Relaxed structures: Ni3PdIn8

In Ni3PdIn8, every In atom was replaced by Zn, Ga, Cd or Tl. Each began in the structure of Ni3PdIn8, and the atoms and the lattice relaxed within its symmetry.

Ni3PdIn8 (Pm-3m), relaxed in MS-PBEl (VASP):
{"group": "Pm-3m", "cell": {"a": 6.225}, "sites": [["In", "8g", 0.2456, 0.2456, 0.2456], ["Ni", "3d", 0, 0, 0.5], ["Pd", "1b", 0.5, 0.5, 0.5]]}

Ni3PdZn8 (Pm-3m), relaxed in PBEsol (our DFT code):
{"group": "Pm-3m", "cell": {"a": 5.648}, "sites": [["Ni", "3d", 0, 0, 0.5], ["Pd", "1b", 0.5, 0.5, 0.5], ["Zn", "8g", 0.2417, 0.2417, 0.2417]]}

Ni3PdZn8 (Pm-3m), relaxed in MS-PBEl (VASP):
{"group": "Pm-3m", "cell": {"a": 5.688}, "sites": [["Ni", "3d", 0, 0, 0.5], ["Pd", "1b", 0.5, 0.5, 0.5], ["Zn", "8g", 0.2416, 0.2416, 0.2416]]}

Ni3PdGa8 (Pm-3m), relaxed in PBEsol (our DFT code):
{"group": "Pm-3m", "cell": {"a": 5.686}, "sites": [["Ga", "8g", 0.2428, 0.2428, 0.2428], ["Ni", "3d", 0, 0, 0.5], ["Pd", "1b", 0.5, 0.5, 0.5]]}

Ni3PdGa8 (Pm-3m), relaxed in MS-PBEl (VASP):
{"group": "Pm-3m", "cell": {"a": 5.719}, "sites": [["Ga", "8g", 0.2435, 0.2435, 0.2435], ["Ni", "3d", 0, 0, 0.5], ["Pd", "1b", 0.5, 0.5, 0.5]]}

Ni3PdCd8 (Pm-3m), relaxed in PBEsol (our DFT code):
{"group": "Pm-3m", "cell": {"a": 6.131}, "sites": [["Cd", "8g", 0.2447, 0.2447, 0.2447], ["Ni", "3d", 0, 0, 0.5], ["Pd", "1b", 0.5, 0.5, 0.5]]}

Ni3PdCd8 (Pm-3m), relaxed in MS-PBEl (VASP):
{"group": "Pm-3m", "cell": {"a": 6.193}, "sites": [["Cd", "8g", 0.2448, 0.2448, 0.2448], ["Ni", "3d", 0, 0, 0.5], ["Pd", "1b", 0.5, 0.5, 0.5]]}

Ni3PdTl8 (Pm-3m), relaxed in PBEsol (our DFT code):
{"group": "Pm-3m", "cell": {"a": 6.397}, "sites": [["Ni", "3d", 0, 0, 0.5], ["Pd", "1b", 0.5, 0.5, 0.5], ["Tl", "8g", 0.2457, 0.2457, 0.2457]]}

Ni3PdTl8 (Pm-3m), relaxed in MS-PBEl (VASP):
{"group": "Pm-3m", "cell": {"a": 6.439}, "sites": [["Ni", "3d", 0, 0, 0.5], ["Pd", "1b", 0.5, 0.5, 0.5], ["Tl", "8g", 0.2457, 0.2457, 0.2457]]}

Ni3PdTl8 (Pm-3m), relaxed in HSE06 (our DFT code):
{"group": "Pm-3m", "cell": {"a": 6.455}, "sites": [["Ni", "3d", 0, 0, 0.5], ["Pd", "1b", 0.5, 0.5, 0.5], ["Tl", "8g", 0.2455, 0.2455, 0.2455]]}

Ni3PdCd8 (Pm-3m), held on the lattice of Ni3PdIn8, relaxed in r2SCAN (our DFT code):
{"group": "Pm-3m", "cell": {"a": 6.225}, "sites": [["Cd", "8g", 0.2446, 0.2446, 0.2446], ["Ni", "3d", 0, 0, 0.5], ["Pd", "1b", 0.5, 0.5, 0.5]]}

Ni3PdCd8 (Pm-3m), held on the lattice of Ni3PdIn8, relaxed in PBEsol (our DFT code):
{"group": "Pm-3m", "cell": {"a": 6.189}, "sites": [["Cd", "8g", 0.2447, 0.2447, 0.2447], ["Ni", "3d", 0, 0, 0.5], ["Pd", "1b", 0.5, 0.5, 0.5]]}

Ni3PdCd8 (Pm-3m), held on the lattice of Ni3PdIn8, relaxed in MS-PBEl (VASP):
{"group": "Pm-3m", "cell": {"a": 6.225}, "sites": [["Cd", "8g", 0.2448, 0.2448, 0.2448], ["Ni", "3d", 0, 0, 0.5], ["Pd", "1b", 0.5, 0.5, 0.5]]}
